Relaxed structures: Na4PdPtAs4

Films of Na4PdPtAs4 with (100) faces were cut to different thicknesses. Each has the bulk's composition, and bare surfaces. Indices refer to the conventional cell of the ordered crystal (C2/m). The in-plane lattice was held at the bulk's, and all atoms relaxed.

The (100) surface of Na4PdPtAs4 (C2/m), 6.8 Å film, relaxed in PBE (GPAW):
10
Lattice="5.7355 0 0 0 5.9783 0 0 0 18.38" pbc="T T F"
Na 4.391 2.989 6.641
As 1.516 1.745 7.449
As 1.516 4.234 7.449
Na 4.407 0 8.385
Pt 0.098 2.989 9.19
Pd 2.966 2.989 9.19
Na 1.524 0 9.995
As 4.415 1.745 10.931
As 4.415 4.234 10.931
Na 1.54 2.989 11.739

The (100) surface of Na4PdPtAs4 (C2/m), 13.6 Å film, relaxed in PBE (GPAW):
20
Lattice="5.7355 0 0 0 5.9783 0 0 0 25.1825" pbc="T T F"
Na 4.389 2.989 6.635
As 1.513 1.741 7.442
As 1.513 4.238 7.442
Na 4.426 0 8.35
Pt 0.112 2.989 9.187
Pd 2.95 2.989 9.182
Na 1.544 0 10.113
As 4.405 1.745 10.869
As 4.405 4.233 10.869
Na 1.528 2.989 11.878
Na 4.501 0 13.305
As 1.624 1.244 14.314
As 1.624 4.734 14.314
Na 4.485 2.989 15.069
Pt 0.181 0 15.995
Pd 3.079 0 16
Na 1.603 2.989 16.832
As 4.516 1.249 17.74
As 4.516 4.73 17.74
Na 1.64 0 18.548

The (100) surface of Na4PdPtAs4 (C2/m), 20.4 Å film, relaxed in PBE (GPAW):
30
Lattice="5.7355 0 0 0 5.9783 0 0 0 31.985" pbc="T T F"
Na 4.397 2.989 6.645
As 1.52 1.742 7.451
As 1.52 4.237 7.451
Na 4.435 0 8.362
Pt 0.12 2.989 9.197
Pd 2.958 2.989 9.19
Na 1.553 0 10.124
As 4.412 1.746 10.878
As 4.412 4.232 10.878
Na 1.536 2.989 11.877
Na 4.501 0 13.308
As 1.621 1.246 14.307
As 1.621 4.732 14.307
Na 4.499 2.989 15.036
Pt 0.196 0 15.992
Pd 3.063 0 15.992
Na 1.628 2.989 16.949
As 4.506 1.246 17.678
As 4.506 4.732 17.678
Na 1.626 0 18.677
Na 4.591 2.989 20.108
As 1.715 1.746 21.107
As 1.715 4.232 21.107
Na 4.574 0 21.861
Pt 0.271 2.989 22.788
Pd 3.169 2.989 22.795
Na 1.692 0 23.623
As 4.607 1.742 24.534
As 4.607 4.237 24.534
Na 1.729 2.989 25.34
